Orthorhombic Ga2BiAsO8 from first principles

Ga2BiAsO8 was modelled from Ga2BiSbO8 (Cmmm) by replacing Sb by As.

Our DFT code relaxed the cell in r2SCAN, with our DFT code's soft PAW datasets, plane waves to 500 eV, Gaussian smearing of 0.02 eV. That geometry also served for the hybrid HSE06 (VASP). A copy was also relaxed with PBEsol (our DFT code).

Computing times, on virtual CPUs of a shared Intel Xeon server
Method | k-points | One run
r2SCAN (our DFT code) | 6×6×4 | 82 s on 1 CPU
PBEsol (our DFT code) | 6×6×4 | 46 s on 1 CPU
r2SCAN+D4 (our DFT code) | 6×6×4 | 50 s on 1 CPU
revPBE0 (VASP) | 3×3×2 | not given
HSE06 (VASP) | 3×3×2 | not given
One run is the wall time to compute the 12-atom cell from scratch, at fixed geometry with those k-points, plus any analysis of its bands, orbitals and charges, which differs between methods.

Spin-orbit coupling is left out of the properties listed below, though the crystal holds Bi.

The crystal is orthorhombic (Cmmm). Its primitive cell in extended XYZ format, in Å:
12
Lattice="3.1706 -3.2729 0 3.1706 3.2729 0 0 0 6.1122" pbc="T T T"
O 2.026 0 0
O 4.316 0 0
O 1.849 0 3.056
O 4.493 0 3.056
O 3.171 -2.01 1.698
O 3.171 2.01 4.414
O 3.171 2.01 1.698
O 3.171 -2.01 4.414
Ga 3.171 0 1.615
Ga 3.171 0 4.498
As 0 0 3.056
Bi 0 0 0

Ga has 6 O at 1.96 to 2.01 Å; Bi has 6 O at 2.03 to 2.12 Å; As has 6 O at 1.85 Å.

Property | Method and value
Band gap (eV) | r2SCAN gives 0.31, HSE06 gives 1.41, PBEsol gives 0.00
Formation energy (eV/atom) | r2SCAN gives −1.468, PBEsol gives −1.385
Volume per atom (Å³) | r2SCAN gives 10.57, PBEsol gives 10.68
Bulk modulus (GPa) | PBEsol gives 182
Harmonic-mean electron mass (m_e) | r2SCAN gives 0.162
Harmonic-mean hole mass (m_e) | r2SCAN gives 1.54

In r2SCAN the valence edge is mainly O p; the conduction edge is mainly Bi s, O p and O s. revPBE0 typically makes a semiconductor's gap 0.6 eV too wide. The hybrid revPBE0 in the program VASP disagrees on the band gap, giving 2.15 eV.

At 0 K, r2SCAN finds no imaginary vibration at the zone centre.